Gd8CoGa3 (P63mc)

The starting structure is that of Pr8CoGa3 (P63mc), with Pr replaced by Gd.

Method
VASP relaxed the atoms and the lattice in PBE+U, with PBE PAW potentials (Co, Ga_d, Gd), a 520 eV cutoff, Gaussian smearing of 0.1 eV, U = 6 eV on Gd f and 3×3×4 k-points along the computed cell's own vectors. The spins are collinear and spin–orbit coupling is left out, so no moment has an orbital part. An atom's moment is the part within a sphere round it, so the atoms' moments needn't add up to the cell's. In a test, such moments on V to Ni lay typically 0.2 to 0.4 μB from measured ordered moments.

Computing times, on virtual CPUs of a shared server
Method | k-points | Work | Runs | Total CPU time
PBE+U (VASP) | 3×3×4 | 1 cell of 24 atoms, relaxed | 4 | 60 h
A total includes any relaxation, mostly from another method's geometry, and further runs for band edges, spin states, other properties or references, whose cells and meshes can differ.

The PBE+U formation energy is against the pure elements, each relaxed by the same method, and has no fitted corrections. In a test on known compounds, such values lay typically 0.05 eV per atom from measured enthalpies, and over 0.18 in one case of ten. It doesn't show whether the crystal is stable against other compounds.

Structure
The crystal is hexagonal (P63mc). Its 24-atom cell in POSCAR format:
Gd8CoGa3
1.0
10.1658 0 0
-5.0829 8.8039 0
0 0 7.0868
Co Ga Gd
2 6 16
Direct
0.6667 0.3333 0.554
0.3333 0.6667 0.054
0.8351 0.6702 0.0424
0.1649 0.8351 0.5424
0.6702 0.8351 0.5424
0.3298 0.1649 0.0424
0.8351 0.1649 0.0424
0.1649 0.3298 0.5424
0.8285 0.657 0.486
0.1715 0.8285 0.986
0.657 0.8285 0.986
0.343 0.1715 0.486
0.8285 0.1715 0.486
0.1715 0.343 0.986
0.6667 0.3333 0.1781
0.3333 0.6667 0.6781
0.5387 0.0773 0.7937
0.4613 0.5387 0.2937
0.0773 0.5387 0.2937
0.9227 0.4613 0.7937
0.5387 0.4613 0.7937
0.4613 0.9227 0.2937
0 0 0.7645
0 0 0.2645

Spin moments in μB, in the same order of atoms:
PBE+U: −0.75 −0.75 −0.07 −0.07 −0.07 −0.07 −0.07 −0.07 6.97 6.97 6.97 6.97 6.97 6.97 6.98 6.98 6.98 6.98 6.98 6.98 6.98 6.98 7.02 7.02

Results
Net spin moment of the 24-atom cell: PBE+U gives 115.93 μB
Formation energy: PBE+U gives −0.330 eV/atom
Volume: PBE+U gives 26.43 Å³ per atom

In PBE+U the state given has antiparallel spins that don't cancel, and no gap or one of under 0.1 eV. Its spins started with sizes of 2.5 μB on Co and 7 μB on Gd. The crystal was first relaxed from a start with the spin of Gd opposed to those of the 3d metals, and one other pattern of signs was then tried at that geometry. That ended with much the same moments as the first. An order that wasn't tried may lie lower. The relaxation kept the symmetry of the atoms and their starting spins. Any distortions of under 0.02 Å were then averaged out.